Relaxed structures: HfTi3AlN3

In HfTi3AlN3, every Ti atom was replaced by Zr or Ru. Each began in the structure of HfTi3AlN3, and the atoms and the lattice relaxed within its symmetry.

HfTi3AlN3 (P-6m2), relaxed in r2SCAN (VASP):
{"group": "P-6m2", "cell": {"a": 3.049, "c": 23.67}, "sites": [["Al", "1c", "1/3", "2/3", 0], ["Al", "1f", "2/3", "1/3", 0.5], ["Hf", "2i", "2/3", "1/3", 0.3025], ["N", "2g", 0, 0, 0.2454], ["N", "2h", "1/3", "2/3", 0.3574], ["N", "2i", "2/3", "1/3", 0.1413], ["Ti", "2g", 0, 0, 0.0939], ["Ti", "2g", 0, 0, 0.4069], ["Ti", "2h", "1/3", "2/3", 0.1913]]}

HfTi3AlN3 (P-6m2), relaxed in rVV10 (VASP):
{"group": "P-6m2", "cell": {"a": 3.08, "c": 23.816}, "sites": [["Al", "1c", "1/3", "2/3", 0], ["Al", "1f", "2/3", "1/3", 0.5], ["Hf", "2i", "2/3", "1/3", 0.3025], ["N", "2g", 0, 0, 0.2448], ["N", "2h", "1/3", "2/3", 0.3584], ["N", "2i", "2/3", "1/3", 0.1405], ["Ti", "2g", 0, 0, 0.0932], ["Ti", "2g", 0, 0, 0.4076], ["Ti", "2h", "1/3", "2/3", 0.1908]]}

HfTi3AlN3 (P-6m2), relaxed in optB88-vdW (SIESTA):
{"group": "P-6m2", "cell": {"a": 3.068, "c": 23.804}, "sites": [["Al", "1c", "1/3", "2/3", 0], ["Al", "1f", "2/3", "1/3", 0.5], ["Hf", "2i", "2/3", "1/3", 0.3023], ["N", "2g", 0, 0, 0.2447], ["N", "2h", "1/3", "2/3", 0.3582], ["N", "2i", "2/3", "1/3", 0.141], ["Ti", "2g", 0, 0, 0.0941], ["Ti", "2g", 0, 0, 0.4067], ["Ti", "2h", "1/3", "2/3", 0.1912]]}

HfZr3AlN3 (P-6m2), relaxed in PBEsol (GPAW):
{"group": "P-6m2", "cell": {"a": 3.202, "c": 24.824}, "sites": [["Al", "1c", "1/3", "2/3", 0], ["Al", "1f", "2/3", "1/3", 0.5], ["Hf", "2i", "2/3", "1/3", 0.3046], ["N", "2g", 0, 0, 0.2515], ["N", "2h", "1/3", "2/3", 0.3544], ["N", "2i", "2/3", "1/3", 0.1445], ["Zr", "2g", 0, 0, 0.0938], ["Zr", "2g", 0, 0, 0.4068], ["Zr", "2h", "1/3", "2/3", 0.196]]}

HfZr3AlN3 (P-6m2), relaxed in optB88-vdW (SIESTA):
{"group": "P-6m2", "cell": {"a": 3.243, "c": 25.099}, "sites": [["Al", "1c", "1/3", "2/3", 0], ["Al", "1f", "2/3", "1/3", 0.5], ["Hf", "2i", "2/3", "1/3", 0.3049], ["N", "2g", 0, 0, 0.2521], ["N", "2h", "1/3", "2/3", 0.3537], ["N", "2i", "2/3", "1/3", 0.1447], ["Zr", "2g", 0, 0, 0.0933], ["Zr", "2g", 0, 0, 0.4075], ["Zr", "2h", "1/3", "2/3", 0.196]]}

HfRu3AlN3 (P-6m2), unstable to distortion according to a learned potential, relaxed in PBEsol (GPAW):
{"group": "P-6m2", "cell": {"a": 3.122, "c": 21.978}, "sites": [["Al", "1c", "1/3", "2/3", 0], ["Al", "1f", "2/3", "1/3", 0.5], ["Hf", "2i", "2/3", "1/3", 0.3027], ["N", "2g", 0, 0, 0.2442], ["N", "2h", "1/3", "2/3", 0.3631], ["N", "2i", "2/3", "1/3", 0.1328], ["Ru", "2g", 0, 0, 0.0919], ["Ru", "2g", 0, 0, 0.4069], ["Ru", "2h", "1/3", "2/3", 0.203]]}

HfRu3AlN3 (P-6m2), unstable to distortion according to a learned potential, relaxed in rVV10 (VASP):
{"group": "P-6m2", "cell": {"a": 3.183, "c": 22.388}, "sites": [["Al", "1c", "1/3", "2/3", 0], ["Al", "1f", "2/3", "1/3", 0.5], ["Hf", "2i", "2/3", "1/3", 0.3036], ["N", "2g", 0, 0, 0.2466], ["N", "2h", "1/3", "2/3", 0.3607], ["N", "2i", "2/3", "1/3", 0.1322], ["Ru", "2g", 0, 0, 0.0911], ["Ru", "2g", 0, 0, 0.4096], ["Ru", "2h", "1/3", "2/3", 0.2043]]}

HfRu3AlN3 (P-6m2), unstable to distortion according to a learned potential, relaxed in optB88-vdW (SIESTA):
{"group": "P-6m2", "cell": {"a": 3.171, "c": 22.245}, "sites": [["Al", "1c", "1/3", "2/3", 0], ["Al", "1f", "2/3", "1/3", 0.5], ["Hf", "2i", "2/3", "1/3", 0.3026], ["N", "2g", 0, 0, 0.2461], ["N", "2h", "1/3", "2/3", 0.3607], ["N", "2i", "2/3", "1/3", 0.1334], ["Ru", "2g", 0, 0, 0.0915], ["Ru", "2g", 0, 0, 0.4086], ["Ru", "2h", "1/3", "2/3", 0.2035]]}

HfRu3AlN3 (P-6m2), held on the lattice of HfTi3AlN3, relaxed in r2SCAN (VASP):
{"group": "P-6m2", "cell": {"a": 3.049, "c": 23.67}, "sites": [["Al", "1c", "1/3", "2/3", 0], ["Al", "1f", "2/3", "1/3", 0.5], ["Hf", "2i", "2/3", "1/3", 0.3049], ["N", "2g", 0, 0, 0.2492], ["N", "2h", "1/3", "2/3", 0.3604], ["N", "2i", "2/3", "1/3", 0.1373], ["Ru", "2g", 0, 0, 0.0905], ["Ru", "2g", 0, 0, 0.4103], ["Ru", "2h", "1/3", "2/3", 0.2094]]}

HfRu3AlN3 (P-6m2), held on the lattice of HfTi3AlN3, relaxed in PBEsol (GPAW):
{"group": "P-6m2", "cell": {"a": 3.034, "c": 23.579}, "sites": [["Al", "1c", "1/3", "2/3", 0], ["Al", "1f", "2/3", "1/3", 0.5], ["Hf", "2i", "2/3", "1/3", 0.3057], ["N", "2g", 0, 0, 0.2479], ["N", "2h", "1/3", "2/3", 0.3644], ["N", "2i", "2/3", "1/3", 0.1367], ["Ru", "2g", 0, 0, 0.0906], ["Ru", "2g", 0, 0, 0.4082], ["Ru", "2h", "1/3", "2/3", 0.2093]]}

HfRu3AlN3 (P-6m2), held on the lattice of HfTi3AlN3, relaxed in optB88-vdW (SIESTA):
{"group": "P-6m2", "cell": {"a": 3.069, "c": 23.807}, "sites": [["Al", "1c", "1/3", "2/3", 0], ["Al", "1f", "2/3", "1/3", 0.5], ["Hf", "2i", "2/3", "1/3", 0.3056], ["N", "2g", 0, 0, 0.2494], ["N", "2h", "1/3", "2/3", 0.3615], ["N", "2i", "2/3", "1/3", 0.1371], ["Ru", "2g", 0, 0, 0.0901], ["Ru", "2g", 0, 0, 0.4107], ["Ru", "2h", "1/3", "2/3", 0.2094]]}
